Relaxed structures from a DFT study of Mg on Zr's site in PbZrO3 (Pbam)

They can include metastable forms and reference structures, such as a clean host or a free molecule. Learned potentials proposed many of the starting structures, and made any amorphous part.

A periodic cell (48 O, 16 Pb and 16 Zr atoms), relaxed in DD-RSH-CAM:
80
Lattice="-5.9157 0 8.2202 5.9157 0 8.2202 0 11.8259 0" pbc="T T T"
Zr 1.396 4.478 2.023
Zr -1.413 7.331 2.02
O -0.006 5.905 2.13
O -0.054 11.756 2.1
O 0.203 2.83 2.159
O -0.178 8.947 2.156
Pb -1.166 10.142 3.824
Pb 1.824 7.543 3.89
Pb 1.142 1.798 4.028
Pb -1.881 4.323 3.966
O -1.252 1.583 4.142
O 1.654 4.199 4.134
O -1.662 7.595 4.135
O 1.273 10.23 4.122
Zr -1.554 1.433 6.141
Zr 4.357 1.429 6.133
O -2.959 5.904 6.132
Zr -1.428 7.329 6.147
Zr -4.357 10.396 6.139
Zr 1.538 10.392 6.121
O 0.23 2.801 6.211
Zr 1.423 4.533 6.154
O -0.011 5.909 6.192
O 2.957 5.904 6.187
O -2.967 0.014 6.273
O 3.125 3.037 6.3
O -2.761 3.067 6.257
O -3.132 8.782 6.29
O 2.761 8.762 6.268
O -0.171 8.977 6.298
O 2.955 11.817 6.263
O -0.003 11.816 6.463
Pb -4.803 1.603 7.987
Pb 1.126 1.595 7.995
Pb -1.096 10.24 8.011
Pb 4.795 10.254 7.991
Pb -1.826 4.166 8.086
Pb 4.08 4.168 8.062
Pb -4.087 7.7 8.13
Pb 1.796 7.692 8.056
O -1.278 1.718 8.241
O -4.212 4.348 8.237
O 1.688 4.351 8.245
O 4.198 7.481 8.242
O -4.635 10.131 8.245
O 4.637 1.688 8.252
O -1.721 7.442 8.251
O 1.318 10.137 8.252
Zr 1.408 4.482 10.246
Zr -1.407 7.348 10.25
O -2.968 0.02 10.279
O -0.006 0.001 10.259
O 2.971 0.004 10.34
Zr -1.527 1.405 10.263
Zr 4.388 1.426 10.27
O -2.729 3.118 10.325
O 3.166 3.106 10.348
O -3.186 8.716 10.307
Zr -4.372 10.448 10.261
Zr 1.537 10.445 10.266
O 0.183 2.86 10.403
O -0.036 5.88 10.399
O 2.781 8.771 10.384
O -0.174 8.959 10.389
O -2.964 5.903 10.574
O 2.931 5.931 10.571
Pb -1.826 4.37 12.061
Pb 1.869 7.505 12.117
Pb 1.133 1.765 12.212
Pb -1.115 10.073 12.211
O -1.259 1.541 12.354
O 1.663 4.211 12.361
O -1.689 7.615 12.357
O 1.241 10.294 12.36
O 0.212 2.811 14.445
Zr 1.415 4.537 14.381
O -0.021 5.909 14.409
Zr -1.434 7.319 14.377
O -0.225 9.023 14.435
O -0.006 11.824 14.684
